Relaxed structures from a DFT study of Si on O's site in Y2O3 (Ia-3)

They can include metastable forms and reference structures, such as a clean host or a free molecule. Learned potentials proposed many of the starting structures, and made any amorphous part.

A periodic cell (O47SiY32, charge -2), relaxed in r2SCAN:
80
Lattice="0 0 -10.6087 0 10.6087 0 10.6087 0 0" pbc="T T T"
Y 7.909 2.295 -10.557
Y 2.639 3.016 -10.566
Y 7.931 7.627 -10.584
Y 0.01 10.606 -10.579
Y 10.578 5.371 -10.54
O 3.825 1.375 -9.598
O 1.479 6.723 -9.598
O 9.14 9.21 -9.599
O 6.771 3.92 -9.519
O 4.294 9.056 -9.303
O 6.646 1.013 -9.155
O 9.558 1.503 -9.234
O 1.002 3.829 -9.231
O 6.357 6.75 -9.211
O 1.408 9.513 -9.157
O 3.941 4.256 -9.118
O 9.214 6.369 -9.055
Y 5.334 2.642 -8.3
Y 0.019 7.938 -8.287
Y 2.342 5.366 -8.003
Y 3.059 10.549 -8.014
Y 8.244 10.559 -8.013
Y 7.652 5.249 -7.895
Y 0.038 2.607 -7.555
Y 5.313 7.914 -7.624
O 1.425 0.951 -7.043
O 4.398 1.357 -6.773
O 3.965 6.331 -6.797
O 9.496 9.034 -6.756
O 6.668 9.501 -6.82
O 9.286 4.235 -6.704
O 1.073 6.793 -6.667
O 6.392 3.755 -6.648
O 8.976 1.278 -6.504
O 1.691 3.982 -6.536
O 6.818 6.646 -6.355
O 3.826 9.18 -6.36
Y 2.846 2.391 -5.518
Y 10.602 10.515 -5.467
Y 5.362 5.271 -5.292
Y 2.664 7.581 -5.301
Y 7.982 8.245 -5.313
Y 5.337 10.555 -5.303
Y 8.123 2.902 -5.187
Y 0.14 5.068 -5.156
Si 0.612 2.113 -4.268
O 3.905 3.921 -4.296
O 9.161 6.681 -4.264
O 1.497 9.224 -4.297
O 6.814 1.339 -4.244
O 3.959 1.024 -3.866
O 4.279 6.764 -3.922
O 6.374 9.071 -3.925
O 9.231 9.51 -3.865
O 6.664 4.261 -3.766
O 1.419 6.348 -3.781
O 9.387 3.989 -3.686
Y 5.32 2.63 -3.018
Y 0.01 7.955 -3.029
Y 7.689 0 -2.67
Y 2.246 0.099 -2.74
Y 2.98 5.212 -2.674
Y 8.241 5.407 -2.624
Y 5.269 7.965 -2.322
Y 10.487 2.795 -1.942
O 3.894 9.593 -1.554
O 6.617 6.407 -1.452
O 9.165 1.031 -1.359
O 6.344 1.49 -1.392
O 4.261 3.778 -1.375
O 9.544 6.874 -1.35
O 1.029 9.165 -1.424
O 1.382 4.38 -1.342
O 3.788 6.66 -1.055
O 6.795 9.241 -1.051
O 1.467 1.417 -1.001
O 8.959 4.064 -0.874
Y 5.281 0.007 -0.07
Y 2.629 8.312 -0.078
Y 5.299 5.3 -0.001

A periodic cell (O47SiY32), relaxed in r2SCAN:
80
Lattice="0 0 -10.6087 0 10.6087 0 10.6087 0 0" pbc="T T T"
Y 7.926 2.271 -10.555
Y 2.694 3.014 -10.569
Y 0.004 10.553 -10.564
Y 0.003 5.343 -10.542
O 3.813 1.371 -9.559
O 1.478 6.727 -9.591
O 9.147 9.174 -9.603
O 6.797 3.91 -9.546
O 4.267 9.102 -9.253
O 6.643 1.011 -9.153
O 9.594 1.473 -9.242
O 1.039 3.797 -9.245
O 6.359 6.779 -9.245
O 3.975 4.265 -9.143
O 9.226 6.354 -9.085
O 1.392 9.549 -9.09
Y 5.331 2.644 -8.303
Y 0.006 7.934 -8.285
Y 2.394 5.379 -8.036
Y 8.215 10.521 -8.037
Y 7.632 5.274 -7.942
Y 3.011 10.59 -7.947
Y 0.018 2.626 -7.554
Y 5.307 7.934 -7.63
O 9.262 4.267 -6.766
O 3.966 6.357 -6.78
O 6.649 9.513 -6.794
O 1.409 0.994 -6.731
O 4.32 1.46 -6.713
O 6.367 3.78 -6.667
O 1.081 6.812 -6.672
O 9.492 9.04 -6.711
O 8.906 1.26 -6.559
O 1.737 4.008 -6.568
O 6.814 6.656 -6.37
O 3.816 9.218 -6.354
Y 2.778 2.454 -5.425
Y 10.477 10.528 -5.411
Y 8 2.894 -5.325
Y 0.14 5.233 -5.325
Y 5.367 5.311 -5.286
Y 2.679 7.625 -5.299
Y 7.936 8.234 -5.292
Y 5.303 10.58 -5.303
Si 0.163 2.487 -4.43
O 6.778 1.346 -4.257
O 3.9 3.95 -4.278
O 9.159 6.608 -4.283
O 1.471 9.311 -4.28
O 3.847 1.072 -3.851
O 4.279 6.794 -3.919
O 6.343 9.097 -3.919
O 6.752 4.223 -3.81
O 1.416 6.364 -3.813
O 9.205 9.486 -3.831
O 9.643 3.74 -3.743
Y 5.322 2.641 -3.013
Y 0.007 7.938 -3.014
Y 2.995 5.269 -2.656
Y 7.65 10.604 -2.658
Y 8.326 5.297 -2.641
Y 2.314 10.597 -2.641
Y 5.313 7.941 -2.31
Y 10.587 2.679 -1.871
O 6.703 6.337 -1.525
O 3.906 9.572 -1.54
O 9.193 0.99 -1.373
O 6.342 1.481 -1.391
O 4.282 3.797 -1.391
O 1.411 4.332 -1.373
O 9.575 6.802 -1.382
O 1.059 9.104 -1.391
O 1.53 1.352 -1.018
O 3.826 6.671 -1.038
O 6.793 9.222 -1.04
O 9.051 3.974 -0.922
Y 5.343 5.29 -0.026
Y 7.96 7.594 -0.015
Y 2.658 8.294 -0.017
Y 5.284 10.607 -0.034

A periodic cell (O47SiY32, charge +2), relaxed in r2SCAN:
80
Lattice="0 0 -10.6087 0 10.6087 0 10.6087 0 0" pbc="T T T"
Y 7.962 7.586 -10.607
Y 2.711 3.003 -10.55
Y 0.01 5.333 -10.529
O 3.826 1.364 -9.56
O 6.819 3.905 -9.577
O 9.186 9.172 -9.64
O 1.558 6.668 -9.535
O 9.589 1.463 -9.296
O 6.673 1.014 -9.185
O 6.35 6.772 -9.239
O 4.27 9.098 -9.238
O 1.085 3.811 -9.069
O 3.956 4.266 -9.092
O 9.25 6.345 -9.072
O 1.403 9.563 -9.109
Y 5.365 2.631 -8.331
Y 0.024 7.963 -8.328
Y 8.199 10.479 -8.088
Y 2.355 5.348 -7.989
Y 7.609 5.287 -7.961
Y 3.02 10.582 -7.959
Y 10.5 2.566 -7.607
Y 5.29 7.909 -7.625
O 9.223 4.266 -6.765
O 6.654 9.491 -6.82
O 1.417 1.066 -6.721
O 4.374 1.433 -6.729
O 6.351 3.786 -6.678
O 3.934 6.308 -6.748
O 1.102 6.784 -6.705
O 9.55 9.032 -6.714
O 8.842 1.229 -6.605
O 6.824 6.663 -6.355
O 3.817 9.211 -6.346
O 1.208 3.723 -5.794
Y 2.953 2.304 -5.356
Y 7.953 2.884 -5.374
Y 10.501 5.565 -5.367
Y 10.496 10.554 -5.438
Y 5.386 5.318 -5.27
Y 2.684 7.633 -5.271
Y 7.92 8.295 -5.309
Y 5.356 10.545 -5.317
Si 0.25 2.703 -4.715
O 6.802 1.339 -4.255
O 3.913 3.929 -4.282
O 1.473 9.35 -4.272
O 9.058 6.708 -4.199
O 9.83 3.833 -3.867
O 4.264 6.784 -3.909
O 6.352 9.089 -3.917
O 9.232 9.583 -3.851
O 3.914 1.044 -3.839
O 6.804 4.203 -3.808
O 1.351 6.409 -3.817
Y 5.37 2.651 -2.975
Y 0 8.006 -2.968
Y 2.981 5.284 -2.662
Y 8.321 5.312 -2.599
Y 2.384 10.562 -2.616
Y 7.633 10.591 -2.644
Y 5.329 7.922 -2.302
Y 0.047 2.7 -1.991
O 9.262 1.029 -1.49
O 6.712 6.315 -1.505
O 3.938 9.541 -1.522
O 6.361 1.467 -1.39
O 4.269 3.793 -1.382
O 1.099 9.106 -1.381
O 1.417 4.305 -1.343
O 9.604 6.792 -1.347
O 1.552 1.369 -1.072
O 3.824 6.655 -1.051
O 9.132 3.945 -0.983
O 6.809 9.206 -1.035
Y 7.946 2.276 -0.003
Y 5.325 5.285 -0.015
Y 2.69 8.277 -0.003
Y 0.029 10.569 0.001
Y 5.303 10.59 -0.021

A periodic cell (O47SiY32, charge +4), relaxed in r2SCAN:
80
Lattice="0 0 -10.6087 0 10.6087 0 10.6087 0 0" pbc="T T T"
Y 5.3 0.025 -10.567
Y 7.912 2.345 -10.598
Y 0.015 5.318 -10.554
Y 2.792 8.24 -10.489
Y 0.08 0.124 -10.39
O 3.803 1.386 -9.575
O 6.846 3.935 -9.588
O 1.506 6.704 -9.573
O 9.17 9.302 -9.556
O 9.541 1.571 -9.248
O 1.077 3.81 -9.234
O 6.386 6.821 -9.245
O 4.292 9.112 -9.211
O 1.434 9.57 -9.153
O 6.686 1.059 -9.138
O 3.964 4.287 -9.128
O 9.247 6.382 -9.119
Y 5.345 2.701 -8.33
Y 0.006 7.937 -8.312
Y 3.047 0.014 -7.962
Y 8.261 0.021 -7.961
Y 2.352 5.33 -7.972
Y 7.639 5.319 -7.967
Y 0.01 2.708 -7.611
Y 5.337 7.942 -7.617
O 9.246 4.259 -6.806
O 3.966 6.355 -6.802
O 6.686 9.578 -6.791
O 1.447 1.088 -6.729
O 4.325 1.518 -6.738
O 6.377 3.823 -6.691
O 1.074 6.832 -6.699
O 9.547 9.076 -6.667
O 9.179 1.341 -6.351
O 1.516 3.955 -6.372
O 6.846 6.71 -6.355
O 3.816 9.252 -6.364
Y 2.851 2.445 -5.489
Y 0.081 10.501 -5.538
Y 5.299 -0.001 -5.356
Y 0.02 5.323 -5.374
Y 7.98 2.979 -5.317
Y 5.366 5.34 -5.313
Y 2.705 7.61 -5.326
Y 7.91 8.284 -5.326
O 6.726 1.394 -4.283
O 3.867 3.972 -4.295
O 9.137 6.728 -4.259
O 1.51 9.252 -4.25
O 9.662 3.808 -3.953
O 3.799 1.147 -3.893
O 1.424 6.304 -3.851
O 4.295 6.815 -3.925
O 6.327 9.125 -3.938
O 6.739 4.262 -3.822
O 9.267 9.697 -3.644
Y 5.31 2.726 -3.019
Y 0.039 7.761 -3.042
Y 2.468 0.003 -2.657
Y 7.34 0.01 -2.653
Si 10.274 0.079 -2.724
Y 3.06 5.328 -2.662
Y 8.301 5.313 -2.658
Y 0.052 2.88 -2.26
Y 5.316 7.914 -2.295
O 9.273 0.913 -1.656
O 0.471 9.579 -1.71
O 1.42 4.355 -1.476
O 6.735 6.367 -1.502
O 6.323 1.511 -1.38
O 4.295 3.842 -1.395
O 9.632 6.783 -1.379
O 3.838 9.518 -1.448
O 1.517 1.444 -1.15
O 9.155 3.884 -1.065
O 3.851 6.691 -1.023
O 6.732 9.241 -1.028
Y 2.706 3.037 -0.004
Y 5.355 5.317 -0.004
Y 7.989 7.658 -0.007

A periodic cell (O47SiY32, charge -1, atomic moments summing to 0.7 μB), relaxed in r2SCAN:
80
Lattice="0 0 -10.6087 0 10.6087 0 10.6087 0 0" pbc="T T T"
Y 7.908 2.278 -10.553
Y 2.68 3.021 -10.567
Y 0.004 10.568 -10.565
Y 10.599 5.365 -10.539
O 3.82 1.374 -9.578
O 1.48 6.729 -9.592
O 9.144 9.187 -9.6
O 6.782 3.913 -9.533
O 4.279 9.082 -9.284
O 6.638 1.011 -9.15
O 9.575 1.487 -9.244
O 1.022 3.812 -9.246
O 6.356 6.771 -9.241
O 3.964 4.264 -9.137
O 9.221 6.367 -9.072
O 1.401 9.527 -9.126
Y 5.322 2.642 -8.292
Y 0.012 7.944 -8.276
Y 2.376 5.373 -8.025
Y 8.231 10.536 -8.027
Y 3.028 10.576 -7.981
Y 7.636 5.27 -7.926
Y 0.02 2.627 -7.563
Y 5.311 7.93 -7.633
O 1.402 0.978 -6.914
O 9.268 4.263 -6.751
O 3.967 6.35 -6.794
O 6.657 9.514 -6.806
O 4.323 1.43 -6.724
O 6.379 3.771 -6.662
O 1.08 6.8 -6.671
O 9.512 9.062 -6.718
O 1.714 3.992 -6.569
O 8.926 1.281 -6.547
O 6.814 6.657 -6.365
O 3.82 9.204 -6.362
Y 2.725 2.39 -5.422
Y 10.537 10.586 -5.406
Y 8.054 2.9 -5.274
Y 0.149 5.174 -5.273
Y 5.356 5.288 -5.296
Y 2.672 7.612 -5.303
Y 7.963 8.249 -5.306
Y 5.308 10.577 -5.308
O 6.785 1.348 -4.262
Si 0.271 2.413 -4.328
O 3.896 3.927 -4.292
O 9.16 6.635 -4.282
O 1.48 9.273 -4.291
O 4.278 6.779 -3.927
O 6.356 9.092 -3.928
O 3.897 1.051 -3.846
O 6.722 4.241 -3.802
O 1.418 6.367 -3.805
O 9.219 9.501 -3.843
O 9.557 3.823 -3.737
Y 5.319 2.639 -3.023
Y 0.008 7.946 -3.028
Y 2.275 0.039 -2.692
Y 7.668 0.009 -2.671
Y 2.981 5.237 -2.676
Y 8.305 5.325 -2.646
Y 5.295 7.95 -2.322
Y 10.551 2.722 -1.846
O 3.893 9.587 -1.561
O 6.676 6.361 -1.511
O 9.178 0.998 -1.355
O 6.341 1.487 -1.396
O 4.274 3.788 -1.39
O 9.565 6.83 -1.375
O 1.044 9.132 -1.411
O 1.404 4.36 -1.349
O 3.813 6.666 -1.053
O 6.793 9.23 -1.051
O 1.512 1.374 -1.008
O 9.005 4.016 -0.896
Y 5.281 0.001 -0.056
Y 2.647 8.3 -0.05
Y 5.329 5.293 -0.027
Y 7.948 7.606 -0.008

A periodic cell (O47SiY32, charge +1, atomic moments summing to 0.6 μB), relaxed in r2SCAN:
80
Lattice="0 0 -10.6087 0 10.6087 0 10.6087 0 0" pbc="T T T"
Y 7.926 2.275 -10.579
Y 2.701 3.016 -10.563
Y 0.006 10.561 -10.581
Y 0.009 5.351 -10.541
O 3.816 1.37 -9.565
O 6.798 3.911 -9.56
O 1.5 6.707 -9.566
O 9.151 9.18 -9.62
O 9.585 1.476 -9.26
O 4.263 9.102 -9.253
O 6.649 1.018 -9.166
O 1.042 3.799 -9.215
O 6.354 6.78 -9.247
O 3.96 4.266 -9.122
O 9.23 6.352 -9.088
O 1.391 9.56 -9.102
Y 5.332 2.643 -8.324
Y 0.008 7.948 -8.318
Y 8.205 10.515 -8.057
Y 2.363 5.339 -7.993
Y 7.619 5.288 -7.958
Y 3.014 10.588 -7.963
Y 10.596 2.618 -7.567
Y 5.296 7.93 -7.635
O 9.238 4.264 -6.764
O 3.945 6.349 -6.773
O 6.646 9.511 -6.802
O 1.414 1.012 -6.728
O 4.327 1.467 -6.718
O 6.351 3.785 -6.681
O 1.069 6.839 -6.681
O 9.505 9.036 -6.722
O 8.889 1.247 -6.561
O 1.623 4.003 -6.435
O 6.806 6.658 -6.368
O 3.811 9.221 -6.358
Y 10.488 10.503 -5.453
Y 2.827 2.409 -5.429
Y 7.944 2.901 -5.37
Y 0.064 5.375 -5.377
Y 5.356 5.317 -5.289
Y 2.684 7.634 -5.291
Y 7.92 8.253 -5.306
Y 5.308 10.57 -5.308
Si 0.138 2.493 -4.49
O 6.778 1.348 -4.264
O 3.892 3.944 -4.276
O 9.131 6.625 -4.274
O 1.467 9.323 -4.281
O 3.846 1.075 -3.861
O 4.274 6.795 -3.919
O 6.343 9.097 -3.924
O 9.215 9.526 -3.851
O 9.707 3.712 -3.779
O 6.767 4.217 -3.823
O 1.391 6.37 -3.823
Y 5.327 2.646 -3.005
Y 0.002 7.959 -3.002
Y 2.996 5.285 -2.658
Y 7.633 10.6 -2.658
Y 8.317 5.302 -2.628
Y 2.341 10.577 -2.631
Y 5.315 7.939 -2.308
Y 0.005 2.696 -1.866
O 6.703 6.328 -1.526
O 3.916 9.564 -1.536
O 9.216 1.009 -1.428
O 6.343 1.476 -1.396
O 4.277 3.801 -1.389
O 1.414 4.329 -1.378
O 9.575 6.802 -1.381
O 1.065 9.102 -1.39
O 1.543 1.354 -1.036
O 3.825 6.671 -1.046
O 6.796 9.218 -1.046
O 9.07 3.974 -0.943
Y 5.328 5.293 -0.021
Y 7.956 7.595 -0.013
Y 2.664 8.284 -0.011
Y 5.288 10.6 -0.031

A periodic cell (O47SiY32, charge +3, atomic moments summing to 0.5 μB), relaxed in r2SCAN:
80
Lattice="0 0 -10.6087 0 10.6087 0 10.6087 0 0" pbc="T T T"
Y 5.282 0.031 -10.574
Y 0.009 5.303 -10.571
Y 2.767 8.259 -10.519
Y 0.082 0.127 -10.37
O 3.8 1.393 -9.571
O 6.846 3.936 -9.594
O 1.496 6.712 -9.582
O 9.159 9.299 -9.538
O 6.383 6.819 -9.251
O 9.534 1.577 -9.236
O 1.076 3.818 -9.239
O 4.282 9.105 -9.227
O 6.681 1.056 -9.137
O 3.967 4.291 -9.134
O 9.244 6.386 -9.126
O 1.433 9.559 -9.146
Y 5.334 2.695 -8.319
Y 0.003 7.941 -8.3
Y 2.353 5.342 -7.984
Y 7.641 5.323 -7.973
Y 3.048 0.022 -7.95
Y 8.27 0.027 -7.949
Y 0.021 2.714 -7.616
Y 5.344 7.951 -7.622
O 1.432 1.084 -6.792
O 9.255 4.273 -6.816
O 3.968 6.367 -6.81
O 6.706 9.569 -6.799
O 4.312 1.507 -6.728
O 6.38 3.833 -6.701
O 1.076 6.83 -6.696
O 9.581 9.117 -6.638
O 1.538 3.964 -6.402
O 6.854 6.715 -6.36
O 3.828 9.247 -6.365
O 9.176 1.366 -6.35
Y 0.094 10.582 -5.479
Y 5.311 0.017 -5.365
Y 2.787 2.448 -5.406
Y 0.04 5.297 -5.363
Y 7.982 2.996 -5.321
Y 5.366 5.345 -5.32
Y 2.701 7.62 -5.327
Y 7.933 8.289 -5.324
O 6.777 1.392 -4.287
O 3.901 3.969 -4.304
O 9.15 6.719 -4.268
O 1.51 9.262 -4.247
O 9.604 3.833 -3.958
O 3.937 1.095 -3.873
O 1.434 6.302 -3.854
O 4.287 6.81 -3.932
O 6.33 9.112 -3.943
O 6.733 4.277 -3.832
O 9.235 9.634 -3.594
Y 5.331 2.718 -3.029
Y 0.045 7.75 -3.042
Si 10.239 0.027 -2.67
Y 2.432 0.094 -2.701
Y 3.053 5.296 -2.676
Y 8.309 5.299 -2.659
Y 7.33 10.607 -2.649
Y 0.119 2.839 -2.36
Y 5.29 7.921 -2.3
O 0.461 9.534 -1.664
O 9.241 0.864 -1.6
O 1.418 4.353 -1.467
O 6.725 6.372 -1.509
O 3.804 9.549 -1.473
O 6.326 1.511 -1.377
O 4.301 3.832 -1.4
O 9.622 6.777 -1.382
O 1.492 1.438 -1.093
O 9.178 3.863 -1.091
O 3.837 6.689 -1.031
O 6.707 9.235 -1.022
Y 7.925 2.347 0
Y 2.698 3.044 -0.007
Y 5.351 5.317 -0.014
Y 7.984 7.661 -0.01

A periodic cell (O47SiY32, charge +6), relaxed in r2SCAN:
80
Lattice="0 0 -10.6087 0 10.6087 0 10.6087 0 0" pbc="T T T"
Y 5.315 0.024 -10.553
Y 5.37 5.354 -10.587
Y 7.968 7.643 -10.569
Y 7.91 2.396 -10.547
Y 2.805 3.159 -10.494
Y 0.009 5.315 -10.524
Y 2.781 8.252 -10.477
Y 10.555 10.602 -10.209
O 3.7 1.365 -9.643
O 1.504 6.694 -9.557
O 6.831 3.954 -9.549
O 9.118 9.28 -9.475
O 9.536 1.562 -9.201
O 1.087 3.801 -9.208
O 6.383 6.831 -9.211
O 4.278 9.126 -9.187
O 6.663 1.082 -9.096
O 3.968 4.306 -9.097
O 9.253 6.36 -9.101
O 1.405 9.54 -9.078
Y 5.347 2.71 -8.287
Y 0.001 7.888 -8.246
Y 3.04 0.007 -7.92
Y 8.217 0.047 -7.879
Y 2.335 5.331 -7.93
Y 7.632 5.329 -7.939
Y 0.016 2.712 -7.573
Y 5.325 7.945 -7.596
O 9.243 4.267 -6.8
O 3.965 6.342 -6.797
O 6.68 9.566 -6.778
O 1.442 1.084 -6.709
O 4.297 1.53 -6.729
O 6.36 3.823 -6.677
O 1.078 6.811 -6.68
O 9.537 9.086 -6.633
O 9.175 1.353 -6.3
O 1.503 3.954 -6.322
O 6.833 6.704 -6.322
O 3.816 9.261 -6.287
Y 0.074 10.515 -5.534
Y 5.357 0.042 -5.37
Y 2.822 2.434 -5.424
Y 10.607 5.352 -5.38
Y 7.952 3.017 -5.321
Y 5.349 5.327 -5.291
Y 2.722 7.549 -5.332
Y 7.894 8.266 -5.327
O 6.786 1.409 -4.252
O 1.479 9.131 -4.292
O 3.867 3.956 -4.249
O 9.16 6.799 -4.216
O 9.575 3.911 -3.97
O 3.908 1.133 -3.889
O 4.292 6.82 -3.891
O 6.374 9.162 -3.903
O 6.727 4.294 -3.803
O 1.408 6.246 -3.795
O 9.426 9.817 -3.532
O 0.757 1.091 -3.399
Y 5.351 2.736 -2.986
Y 0.078 7.739 -3.01
Y 2.659 10.339 -2.958
Y 8.255 5.388 -2.652
Y 7.4 0.029 -2.634
Si 10.393 0.073 -2.552
Y 3.075 5.308 -2.633
Y 10.545 3.016 -2.377
Y 5.346 7.919 -2.271
O 9.473 0.992 -1.563
O 0.737 9.725 -1.614
O 6.734 6.395 -1.453
O 6.394 1.515 -1.352
O 1.451 4.165 -1.447
O 3.878 9.517 -1.441
O 4.333 3.849 -1.349
O 9.662 6.832 -1.331
O 9.108 3.945 -1.074
O 3.842 6.697 -1.002
O 6.784 9.265 -1.008

A periodic cell (O47SiY32, charge +5, atomic moments summing to 0.4 μB), relaxed in r2SCAN:
80
Lattice="0 0 -10.6087 0 10.6087 0 10.6087 0 0" pbc="T T T"
Y 7.912 2.379 -10.556
Y 5.367 5.34 -10.581
Y 7.984 7.654 -10.579
Y 5.311 0.029 -10.547
Y 2.769 3.105 -10.532
Y 0.019 5.321 -10.521
Y 2.799 8.241 -10.461
Y 0.008 0.058 -10.253
O 3.786 1.394 -9.574
O 6.841 3.948 -9.552
O 1.512 6.7 -9.548
O 9.153 9.297 -9.505
O 9.532 1.572 -9.203
O 1.09 3.811 -9.204
O 6.393 6.83 -9.212
O 4.295 9.125 -9.187
O 6.68 1.072 -9.102
O 3.97 4.297 -9.102
O 9.254 6.375 -9.093
O 1.425 9.553 -9.098
Y 5.346 2.706 -8.289
Y 0.01 7.912 -8.262
Y 3.055 0.017 -7.931
Y 8.241 0.035 -7.902
Y 2.353 5.329 -7.935
Y 7.641 5.325 -7.937
Y 0.018 2.715 -7.579
Y 5.337 7.944 -7.593
O 9.25 4.267 -6.785
O 3.975 6.348 -6.786
O 6.689 9.571 -6.773
O 1.45 1.088 -6.731
O 4.308 1.53 -6.71
O 6.383 3.822 -6.665
O 1.085 6.824 -6.673
O 9.545 9.078 -6.637
O 9.186 1.345 -6.313
O 1.513 3.954 -6.328
O 6.845 6.706 -6.32
O 3.825 9.258 -6.319
Y 0.101 10.512 -5.534
Y 5.336 0.025 -5.356
Y 2.824 2.431 -5.431
Y 0.016 5.343 -5.364
Y 7.976 2.997 -5.301
Y 5.36 5.326 -5.292
Y 2.727 7.581 -5.314
Y 7.908 8.278 -5.313
O 6.766 1.404 -4.255
O 3.868 3.957 -4.256
O 9.162 6.776 -4.221
O 1.516 9.173 -4.242
O 3.885 1.128 -3.885
O 9.617 3.881 -3.939
O 4.306 6.811 -3.896
O 6.359 9.147 -3.905
O 6.738 4.282 -3.797
O 1.428 6.27 -3.812
O 9.357 9.764 -3.575
O 0.605 1.066 -3.493
Y 5.334 2.733 -2.989
Y 0.08 7.741 -3.014
Y 2.584 10.48 -2.808
Y 7.364 0.025 -2.631
Si 10.298 0.049 -2.593
Y 3.076 5.318 -2.63
Y 8.281 5.359 -2.64
Y -0.001 2.979 -2.314
Y 5.336 7.917 -2.272
O 0.61 9.676 -1.656
O 9.374 0.958 -1.603
O 6.74 6.386 -1.46
O 6.364 1.517 -1.353
O 4.321 3.851 -1.356
O 1.443 4.28 -1.437
O 3.867 9.509 -1.431
O 9.66 6.818 -1.338
O 9.132 3.924 -1.053
O 3.854 6.696 -1
O 6.765 9.257 -1.005

A periodic cell (O47SiY32, charge +2), relaxed in r2SCAN:
80
Lattice="0 0 -10.6087 0 10.6087 0 10.6087 0 0" pbc="T T T"
Y 5.311 0.017 -10.582
Y 0.032 5.354 -10.575
Y 2.797 8.194 -10.506
O 3.82 1.397 -9.583
O 6.86 3.919 -9.585
O 9.17 9.231 -9.617
O 1.532 6.659 -9.518
O 9.613 1.469 -9.355
O 6.717 1.077 -9.154
O 1.07 3.817 -9.248
O 6.357 6.795 -9.232
O 4.335 9.175 -9.185
O 3.964 4.265 -9.126
O 9.245 6.352 -9.115
O 1.404 9.573 -9.074
Y 5.351 2.68 -8.328
Y 0.024 7.925 -8.325
Y 3.028 0.019 -7.989
Y 8.291 0 -8.042
Y 7.632 5.313 -7.96
Y 2.349 5.298 -7.947
Y 10.601 2.689 -7.666
Y 5.329 7.961 -7.614
O 1.423 1.113 -6.772
O 9.241 4.262 -6.803
O 3.956 6.358 -6.796
O 6.677 9.601 -6.815
O 4.282 1.541 -6.72
O 6.374 3.821 -6.688
O 1.072 6.828 -6.689
O 9.532 9.069 -6.728
O 9.138 1.355 -6.442
O 1.482 3.947 -6.354
O 3.791 9.251 -6.369
O 6.836 6.708 -6.346
Y 0.051 10.526 -5.59
Y 5.257 0.005 -5.361
Y 2.768 2.395 -5.424
Y 7.983 2.978 -5.317
Y 5.35 5.334 -5.312
Y -0.001 5.373 -5.342
Y 2.674 7.62 -5.314
Y 7.926 8.317 -5.335
O 6.682 1.413 -4.314
O 3.827 3.972 -4.297
O 1.466 9.264 -4.308
O 9.143 6.79 -4.237
O 6.299 9.123 -3.964
O 3.773 1.094 -3.859
O 9.623 3.875 -3.945
O 4.286 6.817 -3.933
O 6.718 4.265 -3.823
O 1.401 6.356 -3.819
O 9.146 9.821 -3.848
Y 5.262 2.708 -3.031
Y 0.1 7.931 -2.904
Si 10.171 0.175 -2.831
Y 7.298 0.03 -2.685
Y 3.039 5.358 -2.658
Y 8.31 5.362 -2.679
Y 2.36 10.481 -2.581
Y 0.033 2.903 -2.284
Y 5.325 7.925 -2.3
O 9.148 1.114 -1.8
O 1.423 4.351 -1.479
O 6.721 6.349 -1.5
O 4.015 9.568 -1.485
O 6.305 1.536 -1.391
O 4.266 3.83 -1.4
O 9.577 6.806 -1.368
O 1.325 8.816 -1.261
O 1.486 1.411 -1.134
O 9.159 3.939 -1.057
O 3.898 6.66 -1.035
O 6.797 9.239 -1.04
Y 7.96 2.33 -0.027
Y 2.682 3.014 -0.01
Y 5.356 5.284 -0.014
Y 7.966 7.621 -0.004
Y 0.113 10.5 -0.019
